Orthorhombic Fe2CoNi9 from first principles

Fe2CoNi9 was derived from Fe2PtNi9 (Cmmm; itself made from Ni3Fe by substitution) by replacing Pt by Co.

Method
We optimised the atoms and lattice with plane-wave PBEsol in VASP, keeping the symmetry. For comparison we relaxed it with the machine-learned potential MACE-MPA-0.

Computing times, on virtual CPUs of a shared Intel Xeon server
Method | k-points | One run
PBEsol (VASP) | 6×6×8 | 3.9 min on 12 CPUs
MACE-MPA-0 | n/a | under 1 s on 1 CPU
One run is the wall time to compute the 12-atom cell from scratch, at fixed geometry with those k-points, plus any analysis of its bands, orbitals and charges, which differs between methods.

The spins were started parallel, and another order may lie lower.

Structure
The crystal is orthorhombic (Cmmm). Its primitive cell in JSON:
{"lattice_angstrom": [[2.4653, -7.3822, 0.0], [2.4653, 7.3822, 0.0], [0.0, 0.0, 3.4766]], "species": ["Fe", "Fe", "Ni", "Ni", "Ni", "Ni", "Ni", "Ni", "Ni", "Ni", "Ni", "Co"], "fractional": [[0.6667, 0.3333, 0.0], [0.3333, 0.6667, 0.0], [0.5, 0.5, 0.0], [0.3317, 0.1659, 0.5], [0.8341, 0.6683, 0.5], [0.834, 0.166, 0.0], [0.6683, 0.8341, 0.5], [0.1659, 0.3317, 0.5], [0.166, 0.834, 0.0], [0.0, 0.5, 0.5], [0.5, 0.0, 0.5], [0.0, 0.0, 0.0]]}

Properties
Property | PBEsol | MACE-MPA-0
Formation energy (eV/atom) | −0.039 | −0.054
Spin moment per atom (μB) | 1.09 | n/a
Volume per atom (Å³) | 10.55 | 11.10
Bulk modulus (GPa) | n/a | 214

It has no band gap in PBEsol, and the states at the Fermi level are mainly Ni d and Co d.

Stability
At 0 K, MACE-MPA-0 finds no imaginary vibration in a supercell of 24 atoms.